Relaxed structures: SiGe

Films of SiGe with (10-10) faces were cut to different thicknesses. Hydrogen caps every broken bond. The in-plane lattice was held at the bulk's, and all atoms relaxed.

The (10-10) surface of SiGe (P63mc), 6.8 Å film, hydrogen-capped, relaxed in PBEsol (GPAW):
12
Lattice="3.9125 0 0 0 6.4624 0 0 0 20.4375" pbc="T T F"
H 1.956 0.501 6.52
H 1.956 3.558 6.567
Si 1.956 4.047 7.993
Ge 1.956 6.45 7.998
Si 0 0.813 9.097
Ge 0 3.222 9.094
Si 0 4.044 11.341
Ge 0 6.454 11.344
Si 1.956 0.816 12.444
Ge 1.956 3.219 12.44
H 1.956 0.326 13.871
H 1.956 3.732 13.917

The (10-10) surface of SiGe (P63mc), 10.1 Å film, hydrogen-capped, relaxed in PBEsol (GPAW):
16
Lattice="3.9125 0 0 0 6.4624 0 0 0 23.8138" pbc="T T F"
H 1.956 0.5 6.515
H 1.956 3.558 6.562
Si 1.956 4.048 7.989
Ge 1.956 6.45 7.993
Si 0 0.813 9.092
Ge 0 3.222 9.09
Si 0 4.038 11.342
Ge 0 6.456 11.344
Si 1.956 0.806 12.472
Ge 1.956 3.225 12.469
Si 1.956 4.044 14.722
Ge 1.956 6.453 14.724
Si 0 0.816 15.825
Ge 0 3.219 15.821
H 0 0.327 17.252
H 0 3.732 17.299

The (10-10) surface of SiGe (P63mc), 13.5 Å film, hydrogen-capped, relaxed in PBEsol (GPAW):
20
Lattice="3.9125 0 0 0 6.4624 0 0 0 27.1902" pbc="T T F"
H 1.956 0.501 6.509
H 1.956 3.558 6.557
Si 1.956 4.048 7.984
Ge 1.956 6.451 7.988
Si 0 0.813 9.087
Ge 0 3.223 9.085
Si 0 4.038 11.338
Ge 0 6.456 11.34
Si 1.956 0.807 12.467
Ge 1.956 3.224 12.466
Si 1.956 4.038 14.723
Ge 1.956 6.456 14.724
Si 0 0.807 15.852
Ge 0 3.224 15.85
Si 0 4.045 18.103
Ge 0 6.454 18.105
Si 1.956 0.817 19.206
Ge 1.956 3.219 19.202
H 1.956 0.327 20.633
H 1.956 3.732 20.681

The (10-10) surface of SiGe (P63mc), 16.9 Å film, hydrogen-capped, relaxed in PBEsol (GPAW):
24
Lattice="3.9125 0 0 0 6.4624 0 0 0 30.5665" pbc="T T F"
H 1.956 0.501 6.504
H 1.956 3.558 6.552
Si 1.956 4.048 7.979
Ge 1.956 6.451 7.982
Si 0 0.813 9.082
Ge 0 3.223 9.08
Si 0 4.038 11.333
Ge 0 6.456 11.335
Si 1.956 0.807 12.462
Ge 1.956 3.225 12.461
Si 1.956 4.038 14.719
Ge 1.956 6.456 14.72
Si 0 0.807 15.848
Ge 0 3.224 15.847
Si 0 4.038 18.104
Ge 0 6.456 18.105
Si 1.956 0.807 19.233
Ge 1.956 3.225 19.232
Si 1.956 4.045 21.485
Ge 1.956 6.454 21.486
Si 0 0.817 22.587
Ge 0 3.219 22.584
H 0 0.327 24.015
H 0 3.732 24.063
